Relaxed structures: RbKNaRhH6

In RbKNaRhH6, every Na atom was replaced by Li, Ag or Cs. Each began in the structure of RbKNaRhH6, and the atoms and the lattice relaxed within its symmetry.

RbKNaRhH6 (P3m1), relaxed in PBEsol (our DFT code):
{"group": "P3m1", "cell": {"a": 5.903, "c": 5.627}, "sites": [["H", "3d", 0.1346, 0.2693, 0.6733], ["H", "3d", 0.268, 0.134, 0.3356], ["K", "1c", "2/3", "1/3", 0.6446], ["Na", "1a", 0, 0, 0.0036], ["Rb", "1b", "1/3", "2/3", 0.3199], ["Rh", "1a", 0, 0, 0.5053]]}

RbKNaRhH6 (P3m1), relaxed in r2SCAN+D3(BJ)-ATM+SOC (our DFT code):
{"group": "P3m1", "cell": {"a": 5.876, "c": 5.551}, "sites": [["H", "3d", 0.1355, 0.271, 0.6771], ["H", "3d", 0.2692, 0.1346, 0.3337], ["K", "1c", "2/3", "1/3", 0.655], ["Na", "1a", 0, 0, 0.0046], ["Rb", "1b", "1/3", "2/3", 0.3015], ["Rh", "1a", 0, 0, 0.5063]]}

RbKLiRhH6 (P3m1), relaxed in PBEsol (our DFT code):
{"group": "P3m1", "cell": {"a": 5.799, "c": 4.898}, "sites": [["H", "3d", 0.1357, 0.2713, 0.7055], ["H", "3d", 0.2691, 0.1345, 0.3091], ["K", "1c", "2/3", "1/3", 0.6955], ["Li", "1a", 0, 0, 0.0069], ["Rb", "1b", "1/3", "2/3", 0.2452], ["Rh", "1a", 0, 0, 0.5084]]}

RbKLiRhH6 (P3m1), relaxed in r2SCAN+D3(BJ)-ATM+SOC (our DFT code):
{"group": "P3m1", "cell": {"a": 5.78, "c": 4.858}, "sites": [["H", "3d", 0.1361, 0.2721, 0.7073], ["H", "3d", 0.2701, 0.1351, 0.3074], ["K", "1c", "2/3", "1/3", 0.7069], ["Li", "1a", 0, 0, 0.007], ["Rb", "1b", "1/3", "2/3", 0.2336], ["Rh", "1a", 0, 0, 0.5083]]}

RbKLiRhH6 (P3m1), relaxed in rev-vdW-DF2 (CP2K):
{"group": "P3m1", "cell": {"a": 5.807, "c": 4.899}, "sites": [["H", "3d", 0.1371, 0.2743, 0.7083], ["H", "3d", 0.2721, 0.1361, 0.3073], ["K", "1c", "2/3", "1/3", 0.7022], ["Li", "1a", 0, 0, 0.0074], ["Rb", "1b", "1/3", "2/3", 0.2348], ["Rh", "1a", 0, 0, 0.5089]]}

RbKAgRhH6 (P3m1), relaxed in PBEsol (our DFT code):
{"group": "P3m1", "cell": {"a": 5.811, "c": 5.263}, "sites": [["Ag", "1a", 0, 0, 0.0054], ["H", "3d", 0.1366, 0.2732, 0.6888], ["H", "3d", 0.2705, 0.1352, 0.3233], ["K", "1c", "2/3", "1/3", 0.6968], ["Rb", "1b", "1/3", "2/3", 0.2544], ["Rh", "1a", 0, 0, 0.5071]]}

RbKAgRhH6 (P3m1), relaxed in r2SCAN+D3(BJ)-ATM+SOC (our DFT code):
{"group": "P3m1", "cell": {"a": 5.778, "c": 5.285}, "sites": [["Ag", "1a", 0, 0, 0.0058], ["H", "3d", 0.1381, 0.2762, 0.6863], ["H", "3d", 0.2733, 0.1367, 0.3269], ["K", "1c", "2/3", "1/3", 0.703], ["Rb", "1b", "1/3", "2/3", 0.2441], ["Rh", "1a", 0, 0, 0.5076]]}

RbKAgRhH6 (P3m1), relaxed in rev-vdW-DF2 (CP2K):
{"group": "P3m1", "cell": {"a": 5.804, "c": 5.331}, "sites": [["Ag", "1a", 0, 0, 0.0054], ["H", "3d", 0.1398, 0.2796, 0.684], ["H", "3d", 0.2767, 0.1384, 0.3288], ["K", "1c", "2/3", "1/3", 0.7018], ["Rb", "1b", "1/3", "2/3", 0.2469], ["Rh", "1a", 0, 0, 0.5075]]}

RbKCsRhH6 (P3m1), relaxed in PBEsol (our DFT code):
{"group": "P3m1", "cell": {"a": 5.957, "c": 7.26}, "sites": [["Cs", "1a", 0, 0, 0.0006], ["H", "3d", 0.1305, 0.261, 0.6395], ["H", "3d", 0.261, 0.1305, 0.3662], ["K", "1c", "2/3", "1/3", 0.5864], ["Rb", "1b", "1/3", "2/3", 0.3925], ["Rh", "1a", 0, 0, 0.5034]]}

RbKCsRhH6 (P3m1), relaxed in r2SCAN+D3(BJ)-ATM+SOC (our DFT code):
{"group": "P3m1", "cell": {"a": 5.937, "c": 7.308}, "sites": [["Cs", "1a", 0, 0, 0.0009], ["H", "3d", 0.1315, 0.263, 0.6384], ["H", "3d", 0.2628, 0.1314, 0.3677], ["K", "1c", "2/3", "1/3", 0.592], ["Rb", "1b", "1/3", "2/3", 0.385], ["Rh", "1a", 0, 0, 0.5037]]}

RbKCsRhH6 (P3m1), relaxed in rev-vdW-DF2 (CP2K):
{"group": "P3m1", "cell": {"a": 5.955, "c": 7.345}, "sites": [["Cs", "1a", 0, 0, 0.0007], ["H", "3d", 0.1327, 0.2654, 0.6394], ["H", "3d", 0.2648, 0.1324, 0.3669], ["K", "1c", "2/3", "1/3", 0.591], ["Rb", "1b", "1/3", "2/3", 0.3855], ["Rh", "1a", 0, 0, 0.5039]]}
